Relaxed structures: Sc4PAsSb2

In Sc4PAsSb2, every Sc atom was replaced by Ti, Y or Lu. Each began in the structure of Sc4PAsSb2, and the atoms and the lattice relaxed within its symmetry.

Sc4PAsSb2 (P2/m), relaxed in PBEsol (VASP):
{"group": "P2/m", "cell": {"a": 6.751, "b": 3.894, "c": 6.939, "beta": 108.89}, "sites": [["As", "1f", 0, 0.5, 0.5], ["P", "1g", 0.5, 0, 0.5], ["Sb", "1a", 0, 0, 0], ["Sb", "1e", 0.5, 0.5, 0], ["Sc", "2m", 0.246, 0, 0.7247], ["Sc", "2n", 0.2638, 0.5, 0.2781]]}

Ti4PAsSb2 (P2/m), relaxed in PBEsol (VASP):
{"group": "P2/m", "cell": {"a": 6.355, "b": 3.634, "c": 6.672, "beta": 108.35}, "sites": [["As", "1f", 0, 0.5, 0.5], ["P", "1g", 0.5, 0, 0.5], ["Sb", "1a", 0, 0, 0], ["Sb", "1e", 0.5, 0.5, 0], ["Ti", "2m", 0.251, 0, 0.704], ["Ti", "2n", 0.2797, 0.5, 0.2998]]}

Y4PAsSb2 (P2/m), relaxed in PBEsol (VASP):
{"group": "P2/m", "cell": {"a": 7.167, "b": 4.139, "c": 7.302, "beta": 109.11}, "sites": [["As", "1f", 0, 0.5, 0.5], ["P", "1g", 0.5, 0, 0.5], ["Sb", "1a", 0, 0, 0], ["Sb", "1e", 0.5, 0.5, 0], ["Y", "2m", 0.2466, 0, 0.7295], ["Y", "2n", 0.261, 0.5, 0.2728]]}

Lu4PAsSb2 (P2/m), relaxed in PBEsol (VASP):
{"group": "P2/m", "cell": {"a": 7.007, "b": 4.044, "c": 7.149, "beta": 109.06}, "sites": [["As", "1f", 0, 0.5, 0.5], ["Lu", "2m", 0.2465, 0, 0.728], ["Lu", "2n", 0.262, 0.5, 0.2744], ["P", "1g", 0.5, 0, 0.5], ["Sb", "1a", 0, 0, 0], ["Sb", "1e", 0.5, 0.5, 0]]}

Y4PAsSb2 (P2/m), held on the lattice of Sc4PAsSb2, relaxed in r2SCAN (VASP):
{"group": "P2/m", "cell": {"a": 6.851, "b": 3.958, "c": 7.006, "beta": 109.04}, "sites": [["As", "1f", 0, 0.5, 0.5], ["P", "1g", 0.5, 0, 0.5], ["Sb", "1a", 0, 0, 0], ["Sb", "1e", 0.5, 0.5, 0], ["Y", "2m", 0.2465, 0, 0.7299], ["Y", "2n", 0.2606, 0.5, 0.2723]]}

Y4PAsSb2 (P2/m), held on the lattice of Sc4PAsSb2, relaxed in PBEsol (VASP):
{"group": "P2/m", "cell": {"a": 6.751, "b": 3.894, "c": 6.939, "beta": 108.89}, "sites": [["As", "1f", 0, 0.5, 0.5], ["P", "1g", 0.5, 0, 0.5], ["Sb", "1a", 0, 0, 0], ["Sb", "1e", 0.5, 0.5, 0], ["Y", "2m", 0.2465, 0, 0.7292], ["Y", "2n", 0.2612, 0.5, 0.2732]]}
